Relaxed structures: PdNi6AgIn4

In PdNi6AgIn4, a fraction x of the Ni atoms was replaced by Co. Every composition used one cell of 12 atoms with 6 of these sites, and the atoms and the lattice relaxed.

PdCoNi5AgIn4 (Pmm2), spin-polarized, unstable to distortion according to a learned potential, relaxed in r2SCAN (doubtful):
{"group": "Pmm2", "cell": {"a": 4.405, "b": 5.287, "c": 8.565}, "sites": [["Ag", "1c", 0.5, 0, 0.6772], ["Co", "1b", 0, 0.5, 0.9957], ["In", "1a", 0, 0, 0.0011], ["In", "1c", 0.5, 0, 0.3483], ["In", "1d", 0.5, 0.5, 0.1893], ["In", "1d", 0.5, 0.5, 0.7743], ["Ni", "1a", 0, 0, 0.5055], ["Ni", "2g", 0, 0.2468, 0.7515], ["Ni", "2g", 0, 0.2507, 0.2509], ["Pd", "1b", 0, 0.5, 0.5039]]}

PdCo3Ni3AgIn4 (Pm), spin-polarized, unstable to distortion according to a learned potential, relaxed in r2SCAN (doubtful):
{"group": "Pm", "cell": {"a": 5.294, "b": 4.451, "c": 8.552, "beta": 90.71}, "sites": [["Ag", "1b", 0.9992, 0.5, 0.6764], ["Co", "1a", 0.507, 0, 0.9998], ["Co", "1a", 0.7436, 0, 0.2555], ["Co", "1a", 0.9957, 0, 0.504], ["In", "1a", 0.004, 0, 0.0021], ["In", "1b", 0.0037, 0.5, 0.3379], ["In", "1b", 0.4972, 0.5, 0.1793], ["In", "1b", 0.5014, 0.5, 0.7805], ["Ni", "1a", 0.2499, 0, 0.7526], ["Ni", "1a", 0.2503, 0, 0.2542], ["Ni", "1a", 0.7516, 0, 0.7518], ["Pd", "1a", 0.4964, 0, 0.5058]]}
